Relaxed structures: Ti3Ir2NiIn2Si

The Si and In atoms of Ti3Ir2NiIn2Si were arranged in different patterns on the sites that they share. All patterns used one cell of 18 atoms with 6 of these sites, and the atoms and the lattice relaxed.

Ti3Ir2NiIn2Si (Ama2), relaxed in PBEsol:
{"group": "Ama2", "cell": {"a": 6.028, "b": 12.618, "c": 7.244}, "sites": [["In", "4b", 0.25, 0.3589, 0.3616], ["In", "4b", 0.25, 0.4998, 0.771], ["Ir", "4b", 0.25, 0.1633, 0.5189], ["Ir", "4b", 0.25, 0.3223, 0.9921], ["Ni", "4a", 0, 0, 0.9826], ["Si", "4b", 0.25, 0.1324, 0.8666], ["Ti", "4a", 0, 0, 0.6217], ["Ti", "8c", 0.0017, 0.3055, 0.6927]]}
